Computed properties of Ti6MoCu (Pmmm)

Ti6MoCu was built from Ti6MoCu (I4/mmm) by rearranging the Cu and Mo atoms into a pattern of space group Pmmm.

The geometry is from r2SCAN (500 eV cutoff) under symmetry constraints. Values from the hybrid HSE06, PBEsol and the machine-learned potential MACE-MPA-0 follow a separate relaxation.

Computing times, on virtual CPUs of a shared AMD EPYC server
Method | k-points | One run
r2SCAN | 12×7×6 | 92 s on 1 CPU
PBEsol | 12×7×6 | 75 s on 1 CPU
r2SCAN+SOC | 12×7×6 | 2.2 min on 2 CPUs
HISS | 10×6×5 | 1.7 min on 6 CPUs
HSE06 | 10×6×5 | 78 s on 6 CPUs
MACE-MPA-0 | n/a | under 1 s on 1 CPU
One run is the wall time to compute the 8-atom cell from scratch, at fixed geometry with those k-points, plus any analysis of its bands, orbitals and charges, which differs between methods.

HSE06 tends to make a metal's bands too wide and its moments too large, so a GGA is often nearer to measurement. The density of states is a broadened average over interpolated bands, and can be 20% or more from the value at the Fermi level itself.

{"space_group": "Pmmm (No. 47)", "abc_angstrom": [3.14, 6.065, 6.758], "angles": [90, 90, 90], "sites": [["Ti", "1a", 0, 0, 0], ["Ti", "1e", 0, 0.5, 0], ["Ti", "4v", 0.5, 0.2535, 0.2719], ["Cu", "1c", 0, 0, 0.5], ["Mo", "1g", 0, 0.5, 0.5]]}

At 0 K, PBEsol finds no imaginary vibration at the zone centre.

Property | r2SCAN | HSE06 | PBEsol | MACE-MPA-0
Formation energy (eV/atom) | −0.033 | 0.018 | −0.050 | −0.050
Volume per atom (Å³) | 16.09 | 16.12 | 15.59 | 16.09
Bulk modulus (GPa) | 127 | n/a | 132 | 119
Density of states at E_F (states/eV per atom) | 1.24 | 0.91 | 1.26 | n/a
Shear modulus (GPa) | 49 | n/a | 50 | 45
Debye temperature from elasticity (K) | 384 | n/a | 389 | 369
Highest phonon at Γ (cm⁻¹) | n/a | n/a | 272 | 235

It has no band gap in r2SCAN, and the states at the Fermi level are mainly Ti d. It has none in HISS or HSE06 either.